Relaxed structures: Ni3Se4

The amount of S in Ni3Se4 was varied, by putting it in place of one Se atom (5-fold site) in cells of 28, 14 and 7 atoms. In each cell the atoms and the lattice relaxed.

S substituting for Se (5-fold site) in Ni3Se4 (C2/m), 6.25% S, relaxed in r2SCAN:
28
Lattice="-3.0581 -3.6066 5.311 -3.0581 3.6066 5.311 -8.9661 3.6066 -5.3286" pbc="T T T"
Se -8.818 3.607 -2.9
Se -6.044 1.79 -2.438
Ni -8.257 1.77 -1.479
Se -10.315 1.803 -0.16
Se -10.315 5.411 -0.16
Ni -12.007 0 -0.018
Ni -6.08 1.71 0.018
S -7.726 0 0.059
Se -7.702 3.607 0.134
Ni -9.671 0 1.422
Ni -3.767 1.804 1.477
Ni -9.751 3.607 1.454
Se -5.985 1.788 2.427
Se -11.97 3.607 2.392
Se -3.11 0 2.884
Se -9.102 1.817 2.873
Ni -5.335 0 3.847
Ni -11.315 1.836 3.832
Ni -5.334 3.607 3.825
Se -7.405 0 5.186
Se -7.383 3.607 5.189
Ni -3.056 0 5.303
Ni -9.138 1.897 5.329
Se -4.76 -1.809 5.445
Se -4.76 1.809 5.445
Ni -6.825 1.803 6.788
Se -9.043 1.818 7.738
Se -6.179 0 8.194

S substituting for Se (5-fold site) in Ni3Se4 (C2/m), 6.25% S, relaxed in PBEsol:
28
Lattice="-3.0312 -3.6119 5.2974 -3.0312 3.6119 5.2974 -8.6176 3.6119 -5.1597" pbc="T T T"
Se -8.543 3.612 -2.746
Se -5.788 1.795 -2.343
Ni -7.996 1.769 -1.357
Se -9.997 1.807 -0.02
Se -9.997 5.416 -0.02
Ni -11.632 0 0.139
S -7.488 0 0.147
Ni -5.891 1.714 0.1
Se -7.459 3.612 0.23
Ni -9.369 0 1.527
Ni -3.657 1.807 1.51
Ni -9.46 3.612 1.57
Se -5.868 1.793 2.491
Se -11.678 3.612 2.531
Se -3.002 0 2.884
Se -8.819 1.817 2.954
Ni -5.225 0 3.874
Ni -11.027 1.843 3.94
Ni -5.22 3.612 3.854
Se -7.251 0 5.228
Se -7.216 3.612 5.233
Ni -3.031 0 5.29
Se -4.678 -1.809 5.449
Se -4.678 1.809 5.449
Ni -8.922 1.898 5.398
Ni -6.688 1.805 6.807
Se -8.899 1.819 7.788
Se -6.045 0 8.182

S substituting for Se (5-fold site) in Ni3Se4 (C2/m), 12.5% S, relaxed in r2SCAN:
14
Lattice="5.985 -1.7939 0.0202 2.9509 1.7906 5.3261 -3.033 -3.5873 5.3084" pbc="T T T"
Ni 2.328 -0.001 1.45
Se 6.106 -1.779 2.465
Se 2.928 -1.808 2.891
Ni 0.71 -1.83 3.849
Se 4.648 -3.592 5.205
Se 4.611 0 5.204
Ni 2.894 -1.887 5.335
Ni 2.896 -5.294 5.362
S 1.244 -3.595 5.396
Se 1.263 0.004 5.469
Ni 5.199 -1.795 6.803
Se 2.976 -1.811 7.745
Se -0.125 -1.781 8.207
Ni 3.644 -3.551 9.204

S substituting for Se (5-fold site) in Ni3Se4 (C2/m), 12.5% S, relaxed in PBEsol:
14
Lattice="5.7997 -1.7925 -0.0591 2.7905 1.7936 5.2354 -3.0112 -3.5909 5.2964" pbc="T T T"
Ni 2.261 0.001 1.399
Se 5.853 -1.777 2.375
Se 2.847 -1.806 2.815
Ni 0.629 -1.838 3.796
Se 4.439 -3.591 5.093
Se 4.386 0.003 5.093
Ni 2.732 -1.891 5.245
Ni 2.733 -5.294 5.282
S 1.13 -3.601 5.317
Se 1.157 0.005 5.398
Ni 4.956 -1.791 6.668
Se 2.732 -1.809 7.634
Se -0.197 -1.782 8.123
Ni 3.393 -3.545 9.07

S substituting for Se (5-fold site) in Ni3Se4 (C2/m), 25% S, relaxed in r2SCAN:
7
Lattice="0 3.5449 0 -2.9764 0 5.3078 5.9207 -1.7725 0.0444" pbc="T T T"
S 4.23 0 0.124
Ni 5.823 1.772 0.086
Ni 2.308 0 1.455
Se 0.097 0 2.444
Se 2.926 1.772 2.907
Ni 0.712 1.772 3.895
Se -1.341 1.772 5.191

S substituting for Se (5-fold site) in Ni3Se4 (C2/m), 25% S, relaxed in PBEsol:
7
Lattice="0 3.5465 0 -2.9593 0 5.2992 5.7387 -1.7733 -0.0387" pbc="T T T"
Ni 5.642 1.773 0.014
S 4.099 0 0.057
Ni 2.235 0 1.403
Se 0.019 0 2.428
Se 2.832 1.773 2.834
Ni 0.625 1.773 3.848
Se -1.376 1.773 5.16
